Relaxed structures: TiTaAlC

One point defect at a time was put into TiTaAlC: Ti vacancy; Ta-on-Ti antisite. The perfect cell has 32 atoms. Its lattice was held, and the atoms relaxed.

TiTaAlC (P63mc), relaxed in PBE:
{"group": "P6_3mc", "cell": {"a": 3.071, "c": 13.881}, "sites": [["Al", "2b", "1/3", "2/3", 0.2517], ["C", "2a", 0, 0, 0.4965], ["Ta", "2b", "1/3", "2/3", 0.5881], ["Ti", "2b", "1/3", "2/3", 0.9137]]}

A neutral Ti vacancy in TiTaAlC (P63mc), 32-atom cell, relaxed in PBE:
{"group": "P3m1", "cell": {"a": 6.142, "c": 13.881}, "sites": [["Al", "1a", 0, 0, 0.7502], ["Al", "1c", "2/3", "1/3", 0.2469], ["Al", "3d", 0.0052, 0.5026, 0.7499], ["Al", "3d", 0.1615, 0.323, 0.2461], ["C", "1b", "1/3", "2/3", 0.0053], ["C", "1b", "1/3", "2/3", 0.5037], ["C", "3d", 0.3339, 0.167, 0.5038], ["C", "3d", 0.3431, 0.1716, 0.0002], ["Ta", "1a", 0, 0, 0.4121], ["Ta", "1c", "2/3", "1/3", 0.9093], ["Ta", "3d", 0, 0.5, 0.4122], ["Ta", "3d", 0.1639, 0.3278, 0.9166], ["Ti", "1c", "2/3", "1/3", 0.5875], ["Ti", "3d", 0.167, 0.3339, 0.5864], ["Ti", "3d", 0.5012, 0.0025, 0.0844]]}

A neutral Ta-on-Ti antisite in TiTaAlC (P63mc), 32-atom cell, relaxed in PBE:
{"group": "P3m1", "cell": {"a": 6.142, "c": 13.881}, "sites": [["Al", "1a", 0, 0, 0.7481], ["Al", "1c", "2/3", "1/3", 0.2486], ["Al", "3d", 0.1685, 0.3371, 0.249], ["Al", "3d", 0.5, 0.0001, 0.7479], ["C", "1b", "1/3", "2/3", 0.0034], ["C", "1b", "1/3", "2/3", 0.5036], ["C", "3d", 0.3332, 0.1666, 0.5036], ["C", "3d", 0.3349, 0.1675, 0.0025], ["Ta", "1a", 0, 0, 0.0886], ["Ta", "1a", 0, 0, 0.4119], ["Ta", "1c", "2/3", "1/3", 0.9122], ["Ta", "3d", 0.1672, 0.3344, 0.9112], ["Ta", "3d", 0.5001, 0.0001, 0.412], ["Ti", "1c", "2/3", "1/3", 0.5862], ["Ti", "3d", 0.0009, 0.5005, 0.0868], ["Ti", "3d", 0.1666, 0.3333, 0.5862]]}
